Relaxed structures: ZrSnSe4

In a sheet of ZrSnSe4, every Se atom was replaced by S or Te. Each began in the structure of ZrSnSe4, and the atoms and the in-plane lattice relaxed within its symmetry.

A sheet of ZrSnTe4, unstable to distortion according to a learned potential, relaxed in PBEsol (GPAW):
6
Lattice="3.9008 0 0 0 7.1253 0 0 0 16.5024" pbc="T T F"
Te 1.95 1.279 6.486
Te 0 4.697 6.468
Sn 0 0 8.251
Zr 1.95 3.563 8.251
Te 0 2.428 10.034
Te 1.95 5.846 10.017

A sheet of ZrSnS4, held on the lattice of ZrSnSe4, relaxed in PBEsol (GPAW):
6
Lattice="3.7107 0 0 0 6.6723 0 0 0 16.1966" pbc="T T F"
S 1.855 1.086 6.695
S 0 4.41 6.703
Sn 0 0 8.098
Zr 1.855 3.336 8.098
S 0 2.262 9.493
S 1.855 5.586 9.502
